Computed properties of TaMo2S5Se (Cm)

The starting structure is that of MoS2 (R3m), with 1/6 of the S replaced by Se and 1/3 of the Mo replaced by Ta in one ordered arrangement.

How was it computed?
The geometry is from PBE+D3(BJ) (VASP, 450 eV cutoff) under symmetry constraints.

Computing times, on virtual CPUs of a shared server
Method | k-points | Work | Runs | Total CPU time
PBE+D3(BJ) (VASP) | 9×9×1 or 9×9×9 | 3 cells of 9 to 18 atoms, relaxed | 18 | 3.8 h
r2SCAN+rVV10 (VASP) | 9×9×1 or 9×9×9 | 3 cells of 9 to 18 atoms, fixed geometry | 3 | 5.6 h
This crystal was computed as one of a series. A total includes any relaxation, mostly from another method's geometry, and further runs for band edges, spin states, other properties or references, whose cells and meshes can differ.

The density of states is a broadened average over interpolated bands, and can be 20% or more from the value at the Fermi level itself. The formation energy's elemental references include the S8 molecule.

Where are the atoms?
The crystal is monoclinic, Cm (No. 8), with a = 11.991 Å, b = 3.235 Å, c = 9.553 Å, β = 119.7°. Its sites are S 2a (0.2257, 0, 0.196), 2a (0.9951, 0, 0.255), 2a (0.6640, 0, 0.584), 2a (0.5594, 0, 0.859), 2a (0.3216, 0, 0.914); Se 2a (0.9051, 0, 0.526); Mo 2a (0.6657, 0, 0.335), 2a (0.3321, 0, 0.667); Ta 2a (0.9953, 0, 0.998).

What does the calculation predict?
Method | Formation energy (eV/atom) | Volume per atom (Å³) | Density of states at E_F (states/eV per atom)
PBE+D3(BJ) | −1.008 | 17.89 | 0.32

It has no band gap in PBE+D3(BJ), and the states at the Fermi level are mainly Mo d, Ta d and S p.